Relaxed structures: Pd2GeBi

Hydrostatic pressure was applied to Pd2GeBi. The atoms and the lattice relaxed at each pressure.

Pd2GeBi (Cm), at 2.5 GPa, relaxed in PBE (VASP):
{"group": "Cm", "cell": {"a": 6.993, "b": 8.443, "c": 5.403, "beta": 107.71}, "sites": [["Bi", "4b", 0.217, 0.2855, 0.4198], ["Ge", "2a", 0.3573, 0, 0.974], ["Ge", "2a", 0.3887, 0.5, 0.999], ["Pd", "2a", 0.0447, 0, 0.5529], ["Pd", "2a", 0.4316, 0, 0.4999], ["Pd", "4b", 0.0873, 0.2656, 0.8853]]}

Pd2GeBi (Cm), at 5 GPa, relaxed in PBE (VASP):
{"group": "Cm", "cell": {"a": 6.932, "b": 8.389, "c": 5.374, "beta": 107.78}, "sites": [["Bi", "4b", 0.2171, 0.2855, 0.4187], ["Ge", "2a", 0.3562, 0, 0.9765], ["Ge", "2a", 0.3874, 0.5, 0.999], ["Pd", "2a", 0.0444, 0, 0.5498], ["Pd", "2a", 0.4335, 0, 0.5026], ["Pd", "4b", 0.0877, 0.264, 0.8854]]}

Pd2GeBi (Cm), at 7.5 GPa, relaxed in PBE (VASP):
{"group": "Cm", "cell": {"a": 6.876, "b": 8.341, "c": 5.346, "beta": 107.8}, "sites": [["Bi", "4b", 0.2171, 0.2854, 0.4176], ["Ge", "2a", 0.3555, 0, 0.9787], ["Ge", "2a", 0.3863, 0.5, 0.9985], ["Pd", "2a", 0.044, 0, 0.5476], ["Pd", "2a", 0.4349, 0, 0.505], ["Pd", "4b", 0.088, 0.2628, 0.8855]]}
